Relaxed structures: AuSbPBr

Hydrostatic pressure was applied to AuSbPBr. The atoms and the lattice relaxed at each pressure.

AuSbPBr (P3m1), at 0.5 GPa, relaxed in PBE+D3(BJ) (VASP) (doubtful):
{"group": "P3m1", "cell": {"a": 3.621, "c": 17.644}, "sites": [["Au", "1a", 0, 0, 0.7999], ["Au", "1b", "1/3", "2/3", 0.9897], ["Br", "1b", "1/3", "2/3", 0.1379], ["Br", "1b", "1/3", "2/3", 0.6966], ["P", "1a", 0, 0, 0.9251], ["P", "1c", "2/3", "1/3", 0.421], ["Sb", "1b", "1/3", "2/3", 0.5064], ["Sb", "1c", "2/3", "1/3", 0.2733]]}

AuSbPBr (P3m1), at 1 GPa, relaxed in PBE+D3(BJ) (VASP) (doubtful):
{"group": "P3m1", "cell": {"a": 3.604, "c": 17.61}, "sites": [["Au", "1a", 0, 0, 0.7995], ["Au", "1b", "1/3", "2/3", 0.9902], ["Br", "1b", "1/3", "2/3", 0.138], ["Br", "1b", "1/3", "2/3", 0.6957], ["P", "1a", 0, 0, 0.9249], ["P", "1c", "2/3", "1/3", 0.4211], ["Sb", "1b", "1/3", "2/3", 0.507], ["Sb", "1c", "2/3", "1/3", 0.2736]]}

AuSbPBr (P3m1), at 2 GPa, relaxed in PBE+D3(BJ) (VASP) (doubtful):
{"group": "P3m1", "cell": {"a": 3.572, "c": 17.554}, "sites": [["Au", "1a", 0, 0, 0.7988], ["Au", "1b", "1/3", "2/3", 0.9911], ["Br", "1b", "1/3", "2/3", 0.1382], ["Br", "1b", "1/3", "2/3", 0.694], ["P", "1a", 0, 0, 0.9244], ["P", "1c", "2/3", "1/3", 0.4213], ["Sb", "1b", "1/3", "2/3", 0.508], ["Sb", "1c", "2/3", "1/3", 0.2742]]}
